Computed properties of Li8SnWO8 (P-1)

Li8SnWO8 was derived from Li4NbO4 (I4/m) by replacing Nb by W, then replacing 50% of the W by Sn in an ordered pattern.

VASP relaxed the cell in PBE, with PBE PAW potentials (Li_sv, O, Sn_d, W_sv), a 520 eV cutoff, Gaussian smearing of 0.02 eV. That geometry also served for the hybrid PBEsol0 (VASP).

Computing times, on virtual CPUs of a shared server
Method | k-points | One run
PBE (VASP) | 4×4×4 | 3.8 min on 2 CPUs
SCAN (VASP) | 4×4×4 | 7.3 min on 4 CPUs
PBEsol0 (VASP) | 2×2×2 | 6.7 min on 2 CPUs
One run is the wall time to compute the 18-atom cell from scratch, at fixed geometry with those k-points, plus any analysis of its bands, orbitals and charges, which differs between methods.

A machine-learned potential finds that this structure, once disturbed, distorts and gains at least 6 meV per atom. The PBEsol0 k-mesh misses a band edge, which was reached by a step of 0.34 eV along the PBE bands. Spin-orbit coupling is left out of the properties listed below, though the crystal holds W.

The crystal is triclinic (P-1). Its primitive cell in fractional coordinates:
a, b, c = 5.709, 5.705, 6.695 Å; α, β, γ = 107.14°, 107.28°, 85.1°
Li 0.5012 0.8187 0.3261
Li 0.5097 0.8273 0.8396
Li 0.8227 0.4921 0.0724
Li 0.8253 0.4954 0.5837
Li 0.1773 0.5079 0.9276
Li 0.1747 0.5046 0.4163
Li 0.4988 0.1813 0.6739
Li 0.4903 0.1727 0.1604
O 0.1718 0.334 0.1302
O 0.1568 0.3108 0.6124
O 0.3331 0.8292 0.0412
O 0.3103 0.8438 0.5362
O 0.6669 0.1708 0.9588
O 0.6897 0.1562 0.4638
O 0.8282 0.666 0.8698
O 0.8432 0.6892 0.3876
Sn 0 0 0
W 0 0 0.5

At 0 K, the machine-learned potential MACE-MPA-0 finds it unstable, with imaginary vibration at the zone centre (down to 42i cm⁻¹).

Method | Band gap (eV) | Formation energy (eV/atom) | Volume per atom (Å³)
PBE | 2.30 | −1.921 | 11.05
PBEsol0 | 4.08 | n/a | n/a

In PBE the gap is direct in this ordered cell; the valence edge is mainly O p and W d; the conduction edge is mainly O p and Sn s.